Relaxed structures: Nb3V

In Nb3V, every Nb atom was replaced by Mo, Ta or W. Each began in the structure of Nb3V, and the atoms and the lattice relaxed within its symmetry.

Ta3V (Cmcm), relaxed in PBEsol (doubtful):
{"group": "Cmcm", "cell": {"a": 9.017, "b": 9.135, "c": 3.217}, "sites": [["Ta", "4c", 0, 0.13, 0.75], ["Ta", "8g", 0.2417, 0.3753, 0.75], ["V", "4c", 0, 0.3806, 0.25]]}

Ta3V (Cmcm), relaxed in r2SCAN:
{"group": "Cmcm", "cell": {"a": 9.08, "b": 9.215, "c": 3.24}, "sites": [["Ta", "4c", 0, 0.1303, 0.75], ["Ta", "8g", 0.241, 0.3752, 0.75], ["V", "4c", 0, 0.3813, 0.25]]}

W3V (Cmcm), relaxed in r2SCAN:
{"group": "Cmcm", "cell": {"a": 8.801, "b": 8.855, "c": 3.128}, "sites": [["V", "4c", 0, 0.3763, 0.25], ["W", "4c", 0, 0.1268, 0.75], ["W", "8g", 0.2467, 0.375, 0.75]]}

W3V (Cmcm), held on the lattice of Nb3V, relaxed in PBEsol:
{"group": "Cmcm", "cell": {"a": 8.929, "b": 9.165, "c": 3.21}, "sites": [["V", "4c", 0, 0.3751, 0.25], ["W", "4c", 0, 0.1257, 0.75], ["W", "8g", 0.2474, 0.3748, 0.75]]}

W3V (Cmcm), held on the lattice of Nb3V, relaxed in r2SCAN:
{"group": "Cmcm", "cell": {"a": 8.822, "b": 9.414, "c": 3.25}, "sites": [["V", "4c", 0, 0.3743, 0.25], ["W", "4c", 0, 0.1248, 0.75], ["W", "8g", 0.2473, 0.3748, 0.75]]}
